Relaxed structures: Ca3V2O8

In Ca3V2O8, a fraction x of the Ca atoms was replaced by Mg. Every composition used one cell of 13 atoms with 3 of these sites, and the atoms and the lattice relaxed.

Ca3V2O8 (R-3m), unstable to distortion according to a learned potential, relaxed in PBEsol (VASP):
{"group": "R-3m", "cell": {"a": 5.505, "c": 18.766}, "sites": [["Ca", "3a", 0, 0, 0], ["Ca", "6c", 0, 0, 0.1961], ["O", "6c", 0, 0, 0.3142], ["O", "18h", 0.0068, 0.5034, 0.7674], ["V", "6c", 0, 0, 0.404]]}

Ca3V2O8 (R-3m), unstable to distortion according to a learned potential, relaxed in r2SCAN (VASP):
{"group": "R-3m", "cell": {"a": 5.528, "c": 18.904}, "sites": [["Ca", "3a", 0, 0, 0], ["Ca", "6c", 0, 0, 0.1964], ["O", "6c", 0, 0, 0.3147], ["O", "18h", 0.0053, 0.5027, 0.7673], ["V", "6c", 0, 0, 0.404]]}

Ca2MgV2O8 (R-3m), unstable to distortion according to a learned potential, relaxed in PBEsol (VASP):
{"group": "R-3m", "cell": {"a": 5.564, "c": 17.997}, "sites": [["Ca", "6c", 0, 0, 0.1879], ["Mg", "3a", 0, 0, 0], ["O", "6c", 0, 0, 0.3068], ["O", "18h", 0.011, 0.5055, 0.7594], ["V", "6c", 0, 0, 0.3981]]}

Ca2MgV2O8 (R-3m), unstable to distortion according to a learned potential, relaxed in r2SCAN (VASP):
{"group": "R-3m", "cell": {"a": 5.582, "c": 18.095}, "sites": [["Ca", "6c", 0, 0, 0.1881], ["Mg", "3a", 0, 0, 0], ["O", "6c", 0, 0, 0.307], ["O", "18h", 0.01, 0.505, 0.759], ["V", "6c", 0, 0, 0.3979]]}

CaMg2V2O8 (R3m), unstable to distortion according to a learned potential, relaxed in PBEsol (VASP):
{"group": "R3m", "cell": {"a": 5.578, "c": 17.109}, "sites": [["Ca", "3a", 0, 0, 0.8181], ["Mg", "3a", 0, 0, 0.1781], ["Mg", "3a", 0, 0, 0.9982], ["O", "3a", 0, 0, 0.2967], ["O", "3a", 0, 0, 0.6971], ["O", "9b", 0.0092, 0.5046, 0.7613], ["O", "9b", 0.173, 0.346, 0.5772], ["V", "3a", 0, 0, 0.3944], ["V", "3a", 0, 0, 0.602]]}

CaMg2V2O8 (R3m), unstable to distortion according to a learned potential, relaxed in r2SCAN (VASP):
{"group": "R3m", "cell": {"a": 5.598, "c": 17.122}, "sites": [["Ca", "3a", 0, 0, 0.1815], ["Mg", "3a", 0, 0, 0.0021], ["Mg", "3a", 0, 0, 0.823], ["O", "3a", 0, 0, 0.3026], ["O", "3a", 0, 0, 0.7039], ["O", "9b", 0.0119, 0.5059, 0.7553], ["O", "9b", 0.1708, 0.3417, 0.5724], ["V", "3a", 0, 0, 0.3976], ["V", "3a", 0, 0, 0.6062]]}
